Relaxed structures: Nb2SC

Films of Nb2SC with (010) faces were cut to different thicknesses. Each has the bulk's composition, and bare surfaces. Indices refer to the conventional cell of the ordered crystal (Imm2). On the tetragonal axes of the simpler crystal in which C and S aren't told apart, (010) is of the type {100}. The in-plane lattice was held at the bulk's, and all atoms relaxed.

Nb2SC (Imm2), relaxed in PBE (VASP):
{"group": "Imm2", "cell": {"a": 3.065, "b": 3.182, "c": 11.111}, "sites": [["C", "2a", 0, 0, 0.5841], ["Nb", "2a", 0, 0, 0.0127], ["Nb", "2b", 0, 0.5, 0.2359], ["S", "2b", 0, 0.5, 0.8353]]}

The (010) surface of Nb2SC (Imm2), 4.8 Å film, relaxed in PBE (VASP):
12
Lattice="3.0655 0 0 0 11.111 0 0 0 16.1782" pbc="T T F"
S 1.533 3.715 6.481
Nb 1.533 8.101 6.516
Nb 0 0.031 6.702
C 0 6.71 6.802
C 1.533 0.88 8.089
Nb 0 2.678 8.089
Nb 1.533 5.703 8.089
S 0 9.225 8.089
C 0 6.71 9.376
Nb 0 0.031 9.476
S 1.533 3.715 9.697
Nb 1.533 8.101 9.662

The (010) surface of Nb2SC (Imm2), 6.4 Å film, relaxed in PBE (VASP):
16
Lattice="3.0655 0 0 0 11.111 0 0 0 17.7673" pbc="T T F"
S 1.533 3.679 4.955
Nb 0 2.599 6.584
Nb 1.533 5.491 6.665
C 1.533 1.071 7.017
C 0 6.851 7.071
Nb 0 0.037 7.907
Nb 1.533 8.083 7.909
S 1.533 3.698 8.279
S 0 9.254 9.488
Nb 0 2.527 9.858
Nb 1.533 5.593 9.86
C 1.533 1.296 10.697
C 0 6.627 10.75
Nb 0 11.047 11.102
Nb 1.533 8.154 11.184
S 0 9.235 12.812

The (010) surface of Nb2SC (Imm2), 7.9 Å film, relaxed in PBE (VASP):
20
Lattice="3.0655 0 0 0 11.111 0 0 0 19.3564" pbc="T T F"
S 1.533 3.705 6.427
Nb 1.533 8.091 6.516
Nb 0 0.107 6.726
C 0 6.701 6.869
Nb 0 2.649 8.024
C 1.533 0.883 8.093
Nb 1.533 5.695 8.074
S 0 9.263 8.054
Nb 0 0.104 9.678
S 1.533 3.682 9.678
C 0 6.505 9.678
Nb 1.533 8.187 9.678
C 1.533 0.883 11.264
Nb 0 2.649 11.332
Nb 1.533 5.695 11.282
S 0 9.263 11.302
C 0 6.701 12.488
Nb 0 0.107 12.631
Nb 1.533 8.091 12.84
S 1.533 3.705 12.93

The (010) surface of Nb2SC (Imm2), 9.5 Å film, relaxed in PBE (VASP):
24
Lattice="3.0655 0 0 0 11.111 0 0 0 20.9454" pbc="T T F"
S 1.533 3.716 6.357
Nb 1.533 8.173 6.576
Nb 0 0.036 6.737
C 0 6.736 6.865
Nb 0 2.63 7.931
Nb 1.533 5.717 8.013
C 1.533 0.872 8.126
S 0 9.259 8.147
S 1.533 3.688 9.579
C 0 6.493 9.696
Nb 1.533 8.166 9.749
Nb 0 0.114 9.75
C 1.533 0.938 11.25
Nb 0 2.61 11.197
Nb 1.533 5.669 11.195
S 0 9.244 11.367
S 1.533 3.703 12.798
C 0 6.428 12.82
Nb 0 0.162 12.932
Nb 1.533 8.185 13.015
C 1.533 1.18 14.081
Nb 1.533 5.592 14.208
Nb 0 2.617 14.37
S 0 9.271 14.588
